Crystal record: CsPdCoF5 (Imma)

The starting structure is that of CsPdNiF5 (Imma), with Ni replaced by Co.

VASP relaxed the atoms and the lattice in PBE+U, with PBE PAW potentials (F, Co, Pd, Cs_sv), a 520 eV cutoff, Gaussian smearing of 0.05 eV, U = 3.32 eV on Co d and 4×4×4 k-points along the computed cell's own vectors. r2SCAN was run once at that geometry, with no U, from the same starting spins. The spins are collinear and spin–orbit coupling is left out, so no moment has an orbital part. An atom's moment is the part within a sphere round it, so the atoms' moments needn't add up to the cell's. In a test, such moments on V to Ni lay typically 0.2 to 0.4 μB from measured ordered moments. In a test, a search of spin orders like the one below ended with antiparallel spins for three in four known antiferromagnets, and with parallel ones for seven in eight ferromagnets.

Computing times, on virtual CPUs of a shared server
Method | k-points | Work | Runs | Total CPU time
PBE+U (VASP) | 4×4×4 | 1 cell of 16 atoms, relaxed | 5 | 3.6 h
r2SCAN (VASP) | 4×4×4 | 1 cell of 16 atoms, fixed geometry | 1 | 4.9 h
A total includes any relaxation, mostly from another method's geometry, and further runs for band edges, spin states, other properties or references, whose cells and meshes can differ.

The PBE+U formation energy is against the pure elements, each relaxed by the same method but with no U on Co. It includes the fitted corrections of Wang et al. (2021) that the Materials Project uses: −0.462 eV for each F and −1.638 eV for each Co. In a test on known compounds, such values lay typically 0.05 eV per atom from measured enthalpies, and over 0.18 in one case of ten. It doesn't show whether the crystal is stable against other compounds.

The crystal is orthorhombic (Imma). Its 16-atom cell in POSCAR format:
CsPdCoF5
1.0
-3.3493 3.8119 5.4114
3.3493 -3.8119 5.4114
3.3493 3.8119 -5.4114
F Co Pd Cs
10 2 2 2
Direct
0.944 0.6526 0.8377
0.056 0.8936 0.7085
0.6851 0.3474 0.7915
0.3149 0.1064 0.6623
0.056 0.3474 0.1623
0.944 0.1064 0.2915
0.3194 0.0694 0.25
0.6806 0.9306 0.75
0.6851 0.8936 0.3377
0.3149 0.6526 0.2085
0.5 0 0.5
0 0 0
0 0 0.5
0 0.5 0
0.3677 0.6177 0.75
0.6323 0.3823 0.25

Spin moments in μB, in the same order of atoms:
PBE+U: −0.02 −0.02 0.02 0.02 −0.02 −0.02 0.00 0.00 0.02 0.02 2.78 −2.78 0.00 0.00 0.00 0.00
r2SCAN: −0.03 −0.03 0.03 0.03 −0.03 −0.03 0.00 0.00 0.03 0.03 2.76 −2.76 −0.01 −0.01 0.00 0.00

Net spin moment of the 16-atom cell: PBE+U gives 0.00 μB, r2SCAN gives 0.00 μB
Formation energy: PBE+U gives −2.271 eV/atom
Volume: PBE+U gives 17.27 Å³ per atom

In PBE+U the state given has antiparallel spins that cancel, and a gap at the computed k-points. Its spins started with sizes of 4 μB on Co. The crystal was first relaxed from a start with parallel spins, and one other pattern of signs was then tried at that geometry. That lay 5 meV per atom of Co below the first state, so it was relaxed in its turn and is the one given. The first had parallel spins, with a net moment of 6.00 μB for this cell. So small a difference leaves the true order open. The relaxation kept the symmetry of the atoms and their starting spins. Any distortions of under 0.02 Å were then averaged out.